Relaxed structures: NbWSi4

Films of NbWSi4 with (100) faces were cut to different thicknesses. Each has the bulk's composition, and bare surfaces. Indices refer to the conventional cell of the ordered crystal (C2/m). On the tetragonal axes of the simpler crystal in which Nb and W aren't told apart, (100) is of the type {001}. The in-plane lattice was held at the bulk's, and all atoms relaxed.

The (100) surface of NbWSi4 (C2/m), 4.0 Å film, relaxed in PBE (GPAW):
6
Lattice="3.2591 0 0 0 6.5181 0 0 0 15.6739" pbc="T T F"
Si 0 3.37 6.591
Si 0 6.422 6.592
Nb 1.63 1.637 7.837
W 1.63 4.896 7.837
Si 0 3.369 9.082
Si 0 6.422 9.082

The (100) surface of NbWSi4 (C2/m), 8.0 Å film, relaxed in PBE (GPAW):
12
Lattice="3.2591 0 0 0 6.5181 0 0 0 19.6925" pbc="T T F"
Si 0 3.424 6.63
Si 0 6.389 6.664
Nb 1.63 1.638 7.764
W 1.63 4.902 7.938
Si 0 0.022 9.217
Si 0 3.263 9.181
Si 1.63 1.629 10.475
Si 1.63 4.907 10.511
W 0 3.268 11.755
Nb 0 0.014 11.929
Si 1.63 1.781 13.028
Si 1.63 4.746 13.063

The (100) surface of NbWSi4 (C2/m), 12.1 Å film, relaxed in PBE (GPAW):
18
Lattice="3.2591 0 0 0 6.5181 0 0 0 23.7111" pbc="T T F"
Si 0 3.438 6.633
Si 0 6.374 6.659
Nb 1.63 1.652 7.741
W 1.63 4.893 7.954
Si 0 0.026 9.19
Si 0 3.258 9.195
Si 1.63 1.665 10.503
Si 1.63 4.88 10.539
Nb 0 0.015 11.856
W 0 3.274 11.856
Si 1.63 1.668 13.172
Si 1.63 4.883 13.208
Si 0 0.004 14.521
Si 0 3.29 14.517
W 1.63 1.655 15.758
Nb 1.63 4.895 15.97
Si 0 0.174 17.052
Si 0 3.11 17.078

The (100) surface of NbWSi4 (C2/m), 16.1 Å film, relaxed in PBE (GPAW):
24
Lattice="3.2591 0 0 0 6.5181 0 0 0 27.7298" pbc="T T F"
Si 0 3.437 6.631
Si 0 6.377 6.661
Nb 1.63 1.653 7.741
W 1.63 4.893 7.948
Si 0 0.025 9.195
Si 0 3.26 9.198
Si 1.63 1.661 10.501
Si 1.63 4.878 10.541
Nb 0 0.025 11.852
W 0 3.264 11.853
Si 1.63 1.663 13.191
Si 1.63 4.876 13.186
Si 0 0.049 14.544
Si 0 3.263 14.538
W 1.63 1.661 15.877
Nb 1.63 4.9 15.878
Si 0 0.047 17.188
Si 0 3.264 17.229
Si 1.63 1.666 18.531
Si 1.63 4.9 18.535
W 0 0.033 19.781
Nb 0 3.273 19.988
Si 1.63 1.488 21.098
Si 1.63 5.067 21.069
